Relaxed structures: InAl3N4

A uniaxial stress strained InAl3N4 along [0001]. Positive strain is tensile. Indices refer to the conventional cell of the ordered crystal (P3m1). The atoms and the rest of the lattice relaxed, so that the only stress is the imposed one.

InAl3N4 (P3m1), -1.2% uniaxial strain along [0001], relaxed in PBEsol (VASP):
{"group": "P3m1", "cell": {"a": 3.217, "c": 10.336}, "sites": [["Al", "1a", 0, 0, 0.7503], ["Al", "1c", "2/3", "1/3", 0.5148], ["Al", "1c", "2/3", "1/3", 0.9852], ["In", "1a", 0, 0, 0.2521], ["N", "1a", 0, 0, 0.4626], ["N", "1a", 0, 0, 0.9323], ["N", "1c", "2/3", "1/3", 0.1657], ["N", "1c", "2/3", "1/3", 0.697]]}

InAl3N4 (P3m1), -2.4% uniaxial strain along [0001], relaxed in PBEsol (VASP):
{"group": "P3m1", "cell": {"a": 3.227, "c": 10.21}, "sites": [["Al", "1a", 0, 0, 0.7495], ["Al", "1c", "2/3", "1/3", 0.5144], ["Al", "1c", "2/3", "1/3", 0.9841], ["In", "1a", 0, 0, 0.2512], ["N", "1a", 0, 0, 0.4636], ["N", "1a", 0, 0, 0.9329], ["N", "1c", "2/3", "1/3", 0.1664], ["N", "1c", "2/3", "1/3", 0.6979]]}

InAl3N4 (P3m1), -3.6% uniaxial strain along [0001], relaxed in PBEsol (VASP):
{"group": "P3m1", "cell": {"a": 3.238, "c": 10.085}, "sites": [["Al", "1a", 0, 0, 0.7486], ["Al", "1c", "2/3", "1/3", 0.5139], ["Al", "1c", "2/3", "1/3", 0.9829], ["In", "1a", 0, 0, 0.2502], ["N", "1a", 0, 0, 0.4647], ["N", "1a", 0, 0, 0.9336], ["N", "1c", "2/3", "1/3", 0.1671], ["N", "1c", "2/3", "1/3", 0.699]]}

InAl3N4 (P3m1), -3.6% uniaxial strain along [0001], other dimensions held, relaxed in PBEsol (VASP):
{"group": "P3m1", "cell": {"a": 3.207, "c": 10.085}, "sites": [["Al", "1a", 0, 0, 0.7489], ["Al", "1c", "2/3", "1/3", 0.5141], ["Al", "1c", "2/3", "1/3", 0.9832], ["In", "1a", 0, 0, 0.2512], ["N", "1a", 0, 0, 0.4644], ["N", "1a", 0, 0, 0.9332], ["N", "1c", "2/3", "1/3", 0.1663], ["N", "1c", "2/3", "1/3", 0.6986]]}
